Relaxed structures: SnGeS2Se2

Sheets with different numbers of (100) layers were taken from layered SnGeS2Se2, stacked as in the bulk. Indices refer to the conventional cell of the ordered crystal (P2/m). Each sheet stands free in vacuum, and its atoms and in-plane lattice relaxed.

SnGeS2Se2 (P2/m), relaxed in PBE+D3(BJ) (GPAW):
{"group": "P2/m", "cell": {"a": 5.827, "b": 3.633, "c": 6.292, "beta": 90.79}, "sites": [["Ge", "1f", 0, 0.5, 0.5], ["S", "2m", 0.2376, 0, 0.3468], ["Se", "2n", 0.2754, 0.5, 0.8205], ["Sn", "1a", 0, 0, 0]]}

A sheet of SnGeS2Se2 (P2/m), 1 layer, relaxed in PBE+D3(BJ) (GPAW):
6
Lattice="6.2742 0 0 0 3.6227 0 0 0 16.2097" pbc="T T F"
Se 5.129 1.811 6.498
S 2.158 0 6.711
Sn 0 0 8.105
Ge 3.137 1.811 8.105
S 4.116 0 9.499
Se 1.146 1.811 9.711

A sheet of SnGeS2Se2 (P2/m), 2 layers, relaxed in PBE+D3(BJ) (GPAW):
12
Lattice="6.2831 0 0 0 3.6286 0 0 0 22.0321" pbc="T T F"
Se 5.143 1.814 6.5
S 2.154 0 6.708
Sn 0.001 0 8.112
Ge 3.145 1.814 8.092
S 4.117 0 9.486
Se 1.156 1.814 9.713
Se 5.212 1.814 12.319
S 2.251 0 12.546
Sn 0.085 0 13.92
Ge 3.224 1.814 13.941
S 4.214 0 15.324
Se 1.225 1.814 15.532

A sheet of SnGeS2Se2 (P2/m), 3 layers, relaxed in PBE+D3(BJ) (GPAW):
18
Lattice="6.2854 0 0 0 3.6297 0 0 0 27.8544" pbc="T T F"
Se 5.144 1.815 6.489
S 2.154 0 6.696
Sn -0.001 0 8.101
Ge 3.144 1.815 8.08
S 4.117 0 9.475
Se 1.156 1.815 9.7
Se 5.221 1.815 12.32
S 2.246 0 12.542
Sn 0.085 0 13.927
Ge 3.228 1.815 13.927
S 4.211 0 15.312
Se 1.235 1.815 15.535
Se 5.3 1.815 18.154
S 2.339 0 18.38
Sn 0.171 0 19.754
Ge 3.312 1.815 19.775
S 4.302 0 21.159
Se 1.312 1.815 21.365
